Relaxed structures: Ge3Sn2SiN8

In Ge3Sn2SiN8, one Sn atom in 4 was replaced by In or Bi. All runs used one cell of 28 atoms, in which the atoms and the lattice relaxed.

Bi substituting for Sn in Ge3Sn2SiN8 (R-3m), 1 in 4, relaxed in PBE:
28
Lattice="-3.046 -5.2758 0 6.0919 0 0 -3.046 -1.7586 9.8538" pbc="T T T"
N 0 -3.517 0.924
N 3.046 -3.279 1.215
N 1.729 -0.998 1.215
N 4.363 -0.998 1.215
Sn -3.046 -5.276 1.86
Si 3.046 -1.759 2.464
Bi 0 -3.517 3.089
N 0 -5.6 3.731
N -1.804 -2.476 3.731
N 1.804 -2.476 3.731
N -3.046 -5.276 3.93
Ge -3.046 -3.511 4.945
Ge -1.528 -0.882 4.945
Ge 1.528 -0.882 4.945
N 3.046 -1.759 5.962
N -1.727 -4.514 6.143
N 1.727 -4.514 6.143
N 0 -1.523 6.143
Sn 0 -3.517 6.781
Si -3.046 -5.276 7.391
Sn 3.046 -1.759 8.006
N -4.364 -6.037 8.624
N -1.728 -6.037 8.624
N -3.046 -3.753 8.624
N 0 -3.517 8.844
Ge -1.52 -4.395 9.835
Ge 1.52 -4.395 9.835
Ge 0 -1.762 9.835
